Relaxed structures: K5LiSb2

Films of K5LiSb2 with (10-10) faces were cut to different thicknesses. Each has the bulk's composition, and bare surfaces. Indices refer to the conventional cell of the ordered crystal (R-3m). The in-plane lattice was held at the bulk's, and all atoms relaxed.

K5LiSb2 (R-3m), relaxed in r2SCAN+D3(BJ) (our DFT code):
{"group": "R-3m", "cell": {"a": 5.924, "c": 28.907}, "sites": [["K", "3a", 0, 0, 0], ["K", "6c", 0, 0, 0.1279], ["K", "6c", 0, 0, 0.2842], ["Li", "3b", 0, 0, 0.5], ["Sb", "6c", 0, 0, 0.41]]}

K5LiSb2 (R-3m), relaxed in optB88-vdW (SIESTA):
{"group": "R-3m", "cell": {"a": 5.957, "c": 29.104}, "sites": [["K", "3a", 0, 0, 0], ["K", "6c", 0, 0, 0.1276], ["K", "6c", 0, 0, 0.2837], ["Li", "3b", 0, 0, 0.5], ["Sb", "6c", 0, 0, 0.4092]]}

The (10-10) surface of K5LiSb2 (R-3m), 5.1 Å film, relaxed in r2SCAN (our DFT code):
24
Lattice="5.9877 0 0 0 29.2709 0 0 0 16.4251" pbc="T T F"
K 2.994 14.623 5.403
K 2.994 9.527 5.631
K 2.994 19.867 5.939
K 2.994 5.67 6.222
Sb 0 7.402 7.234
K 2.994 1.13 7.346
Li 2.994 24.446 7.574
Sb 2.994 12.221 7.732
Sb 2.994 17.085 7.843
K 0 15.087 7.946
Li 0 4.878 8.213
K 0 10.881 8.157
K 0 19.514 8.213
K 0 28.147 8.268
K 0 23.941 8.479
Sb 2.994 21.943 8.582
Sb 2.994 26.807 8.693
Li 2.994 14.582 8.851
K 2.994 8.627 9.079
Sb 0 2.355 9.191
K 2.994 4.087 10.203
K 2.994 19.161 10.486
K 2.994 0.23 10.794
K 2.994 24.405 11.022

The (10-10) surface of K5LiSb2 (R-3m), 5.1 Å film, relaxed in PBEsol (our DFT code):
24
Lattice="5.9324 0 0 0 29.0328 0 0 0 16.4251" pbc="T T F"
K 2.966 14.446 5.584
K 2.966 9.546 5.84
K 2.966 19.654 5.929
K 2.966 5.714 6.3
K 2.966 1.167 7.179
Sb 0 7.404 7.38
Li 2.966 24.187 7.387
Sb 2.966 16.963 7.908
Sb 2.966 12.144 7.976
K 0 27.889 7.988
K 0 14.987 8.064
Li 0 4.839 8.213
K 0 19.355 8.213
K 0 10.822 8.437
K 0 23.724 8.361
Sb 2.966 26.566 8.449
Sb 2.966 21.747 8.517
Sb 0 2.274 9.045
Li 2.966 14.524 9.038
K 2.966 8.51 9.246
K 2.966 3.964 10.125
K 2.966 19.056 10.496
K 2.966 0.131 10.585
K 2.966 24.264 10.841

The (10-10) surface of K5LiSb2 (R-3m), 5.1 Å film, relaxed in r2SCAN+D3(BJ) (our DFT code):
24
Lattice="5.9234 0 0 0 28.9084 0 0 0 16.4251" pbc="T T F"
K 2.962 14.457 5.358
K 2.962 9.394 5.598
K 2.962 19.679 5.927
K 2.962 5.544 6.19
Sb 0 7.299 7.183
K 2.962 1.141 7.396
Li 2.962 24.129 7.584
Sb 2.962 12.071 7.699
Sb 2.962 16.887 7.795
K 0 14.852 7.862
Li 0 4.818 8.213
K 0 10.729 8.202
K 0 19.272 8.213
K 0 27.815 8.223
Sb 2.962 21.658 8.63
K 0 23.693 8.563
Sb 2.962 26.473 8.726
Li 2.962 14.416 8.841
K 2.962 8.495 9.029
Sb 0 2.337 9.242
K 2.962 4.092 10.235
K 2.962 18.866 10.498
K 2.962 0.242 10.827
K 2.962 24.087 11.067

The (10-10) surface of K5LiSb2 (R-3m), 5.1 Å film, relaxed in optB88-vdW (SIESTA):
24
Lattice="5.9566 0 0 0 29.1065 0 0 0 16.4251" pbc="T T F"
K 2.978 14.418 5.473
K 2.978 9.538 5.703
K 2.978 19.834 5.972
K 2.978 5.67 6.226
Sb 0 7.397 7.186
K 2.978 1.203 7.328
Li 2.978 24.262 7.453
Sb 2.978 17.003 7.766
Sb 2.978 12.141 7.887
K 0 15.061 7.925
Li 0 4.851 8.213
K 0 19.404 8.213
K 0 27.992 8.168
K 0 10.817 8.257
K 0 23.748 8.5
Sb 2.978 26.668 8.538
Sb 2.978 21.805 8.659
Li 2.978 14.546 8.972
K 2.978 8.499 9.097
Sb 0 2.305 9.24
K 2.978 4.032 10.199
K 2.978 18.975 10.453
K 2.978 0.164 10.722
K 2.978 24.391 10.952

The (10-10) surface of K5LiSb2 (R-3m), 8.6 Å film, relaxed in r2SCAN (our DFT code):
40
Lattice="5.9877 0 0 0 29.2709 0 0 0 19.8502" pbc="T T F"
K 2.994 8.853 4.167
K 2.994 4.983 5.349
K 2.994 1.156 5.865
Sb 0 8.034 5.855
K 2.994 14.143 6.453
Li 0 5.494 6.627
K 0 28.527 6.733
Li 2.994 24.428 6.84
Sb 0 2.885 6.945
Sb 2.994 27.02 7.346
K 0 11.143 7.385
K 2.994 19.563 7.763
K 2.994 8.497 7.925
K 0 25.174 8.528
Sb 2.994 22.702 8.846
K 0 16.516 8.926
K 2.994 3.679 9.026
Sb 2.994 12.072 9.263
K 0 7.387 9.612
K 2.994 0 9.925
Li 2.994 14.635 9.925
K 0 21.884 10.238
Sb 2.994 17.199 10.587
K 2.994 25.592 10.824
K 0 12.755 10.924
Sb 2.994 6.568 11.004
K 0 4.097 11.322
K 2.994 20.774 11.926
K 2.994 9.707 12.087
Sb 2.994 2.251 12.504
K 0 18.128 12.465
Sb 0 26.386 12.905
Li 2.994 4.842 13.011
K 0 0.744 13.117
Li 0 23.777 13.224
K 2.994 15.128 13.397
Sb 0 21.237 13.995
K 2.994 28.115 13.986
K 2.994 24.288 14.501
K 2.994 20.418 15.683

The (10-10) surface of K5LiSb2 (R-3m), 8.6 Å film, relaxed in r2SCAN+D3(BJ) (our DFT code):
40
Lattice="5.9234 0 0 0 28.9084 0 0 0 19.8502" pbc="T T F"
K 2.962 8.814 4.153
K 2.962 4.967 5.339
Sb 0 7.928 5.829
K 2.962 1.125 5.878
K 2.962 14.035 6.438
Li 0 5.414 6.649
Li 2.962 24.064 6.797
K 0 28.128 6.76
Sb 0 2.818 6.989
K 0 11.048 7.335
Sb 2.962 26.628 7.39
K 2.962 19.297 7.774
K 2.962 8.401 7.901
K 0 24.837 8.6
K 0 16.32 8.937
Sb 2.962 22.427 8.87
K 2.962 3.624 8.993
Sb 2.962 11.909 9.219
K 0 7.362 9.588
K 2.962 0 9.925
Li 2.962 14.454 9.925
K 0 21.547 10.262
Sb 2.962 17 10.631
K 0 12.589 10.913
K 2.962 25.284 10.857
Sb 2.962 6.481 10.98
K 0 4.072 11.25
K 2.962 20.508 11.949
K 2.962 9.612 12.076
Sb 2.962 2.281 12.46
K 0 17.861 12.515
Sb 0 26.09 12.861
K 0 0.78 13.09
Li 2.962 4.844 13.053
Li 0 23.494 13.202
K 2.962 14.874 13.412
Sb 0 20.98 14.022
K 2.962 27.783 13.972
K 2.962 23.941 14.511
K 2.962 20.094 15.697
